Trigonal Cd3Be3S5Te from first principles

Cd3Be3S5Te was modelled from Cd3Zn3S5Te (P3m1; itself made from ZnS by substitution) by replacing Zn by Be.

How was it computed?
VASP relaxed the cell in PBEsol, with PBE PAW potentials (Be, S, Cd, Te), a 450 eV cutoff, Gaussian smearing of 0.1 eV. A copy was also relaxed with the machine-learned potential PET-OMat-S.

Computing times, on virtual CPUs of a shared server
Method | k-points | One run
PBEsol (VASP) | 9×9×2 | 2.7 min on 1 CPU
PET-OMat-S | n/a | under 1 s on 1 CPU
One run is the wall time to compute the 12-atom cell from scratch, at fixed geometry with those k-points, plus any analysis of its bands, orbitals and charges, which differs between methods.

The density of states is a broadened average over interpolated bands, and can be 20% or more from the value at the Fermi level itself. The formation energy's elemental references include the S8 molecule.

What does the calculation predict?
Property | Method and value
Formation energy (eV/atom) | PBEsol gives −0.597, PET-OMat-S gives −0.603
Volume per atom (Å³) | PBEsol gives 20.43, PET-OMat-S gives 21.26
Bulk modulus (GPa) | PET-OMat-S gives 57
Density of states within 0.4 eV of E_F (states/eV per atom) | PBEsol gives 0.07

It has no band gap in PBEsol.

What is known of its stability?
At 0 K, PET-OMat-S finds no imaginary vibration in a supercell of 48 atoms.

Where are the atoms?
The crystal is trigonal (P3m1). Its primitive cell in POSCAR format:
Cd3Be3S5Te
1.0
3.7909 0 0
-1.8954 3.283 0
0 0 19.6995
S Be Cd Te
5 3 3 1
Direct
0.3333 0.6667 0.9734
0.6667 0.3333 0.43
0.6667 0.3333 0.8377
0.3333 0.6667 0.2465
0 0 0.1114
0.3333 0.6667 0.8684
0.3333 0.6667 0.1424
0 0 0.006
0.6667 0.3333 0.3045
0.6667 0.3333 0.7121
0 0 0.4887
0 0 0.6291